Tetragonal YCuP2 from first principles

YCuP2 was built from YNiP2 (I-4m2) by replacing Ni by Cu.

Structure relaxed by r2SCAN in a DFT program. Relaxed separately: the hybrid HSE06.

Computing times, on virtual CPUs of a shared AMD EPYC server
Method | k-points | One run
r2SCAN | 11×11×11 | 38 s on 1 CPU
r2SCAN+rVV10 | 11×11×11 | 23 s on 1 CPU
HSE06 | 9×9×9 | 49 s on 4 CPUs
One run is the wall time to compute the 4-atom cell from scratch, at fixed geometry with those k-points, plus any analysis of its bands, orbitals and charges, which differs between methods.

The formation energy's elemental references include orthorhombic P. The plasma energy is the unscreened one, from the bands' slopes on the Fermi surface, which was sampled on a fine grid of its own, and not on the k-mesh. It is not the plasmon's energy, which is shifted by transitions between bands. Among metals that have been measured, Drude fits to optical data mostly come within 10% of such values for simple and noble metals. They are up to about 40% lower for transition metals and their compounds, and lower still for strongly correlated ones. The mean over directions is a root mean square. The resistivity is only the part that phonons cause in a perfect, ordered crystal, by the Boltzmann equation with harmonic phonons and no thermal expansion. In tests, half of 74 compounds measured 1.1 to 2 times r2SCAN's value, or 1.2 to 2.1 times PBEsol's, in part from their defects. A quarter measured more, carbides often several times as much, and a few about a third less than was computed. The mean over directions is the inverse of the mean conductivity, and is near a polycrystal's value. HSE06 tends to make a metal's bands too wide and its moments too large, so a GGA is often nearer to measurement.

Formation energy (eV/atom): r2SCAN gives −0.934, HSE06 gives −0.902
Volume per atom (Å³): r2SCAN gives 17.56, HSE06 gives 17.72
Resistivity from phonons at 300 K (mean over directions), in μΩ cm: r2SCAN gives 87.0
Drude plasma energy (mean over directions), in eV: r2SCAN gives 3.37

It has no band gap in r2SCAN, and the states at the Fermi level are mainly P p and Y d. It has none in HSE06 either.

At 0 K, r2SCAN finds no imaginary vibration in a supercell of 256 atoms, though HSE06 finds it unstable, with imaginary vibration at the zone centre (down to 57i cm⁻¹).

{"space_group": "I-4m2 (No. 119)", "abc_angstrom": [3.873, 3.873, 9.363], "angles": [90, 90, 90], "sites": [["P", "4e", 0, 0, 0.3807], ["Cu", "2c", 0, 0.5, 0.25], ["Y", "2a", 0, 0, 0]]}